Relaxed structures: GeSi3O8

One point defect at a time was put into GeSi3O8: Si vacancy (site 1 of 2); Ge-on-Si antisite (site 2 of 2). The perfect cell has 48 atoms. Its lattice was held, and the atoms relaxed.

A neutral Si vacancy (site 1 of 2) in GeSi3O8 (Immm), 48-atom cell, spin-polarized, relaxed in PBEsol:
{"group": "Fmm2", "cell": {"a": 11.983, "b": 12.079, "c": 10.926}, "sites": [["Ge", "8c", 0, 0.2495, 0.7519], ["Ge", "8d", 0.2466, 0, 0.4966], ["O", "8c", 0, 0.0943, 0.7511], ["O", "8c", 0, 0.0963, 0.9987], ["O", "8c", 0, 0.0984, 0.238], ["O", "8c", 0, 0.1044, 0.5165], ["O", "8d", 0.1483, 0, 0.869], ["O", "8d", 0.151, 0, 0.6308], ["O", "8d", 0.1522, 0, 0.1287], ["O", "8d", 0.1538, 0, 0.3651], ["O", "16e", 0.0995, 0.2491, 0.3814], ["O", "16e", 0.1003, 0.2478, 0.1205], ["O", "16e", 0.2487, 0.1549, 0.7499], ["O", "16e", 0.2496, 0.1564, 0.5002], ["Si", "4a", 0, 0, 0.1258], ["Si", "4a", 0, 0, 0.6218], ["Si", "4a", 0, 0, 0.8748], ["Si", "8b", 0.25, 0.25, 0.1249], ["Si", "8b", 0.25, 0.25, 0.3756], ["Si", "8c", 0, 0.2481, 0.5005], ["Si", "8d", 0.2499, 0, 0.7501]]}

A neutral Ge-on-Si antisite (site 2 of 2) in GeSi3O8 (Immm), 48-atom cell, relaxed in PBEsol:
{"group": "Fmmm", "cell": {"a": 10.926, "b": 11.983, "c": 12.079}, "sites": [["Ge", "4a", 0, 0, 0], ["Ge", "8c", 0, 0.25, 0.25], ["Ge", "8g", 0.248, 0, 0.5], ["O", "8i", 0, 0, 0.1595], ["O", "8i", 0, 0, 0.3477], ["O", "16j", 0.25, 0.25, 0.096], ["O", "16m", 0, 0.249, 0.0938], ["O", "16n", 0.2497, 0, 0.156], ["O", "16o", 0.1187, 0.0992, 0.5], ["O", "16o", 0.1257, 0.1021, 0], ["O", "32p", 0.1307, 0.1509, 0.2508], ["Si", "4b", 0, 0, 0.5], ["Si", "8f", 0.25, 0.25, 0.25], ["Si", "16n", 0.1258, 0, 0.2519], ["Si", "16o", 0.1253, 0.2491, 0.5]]}
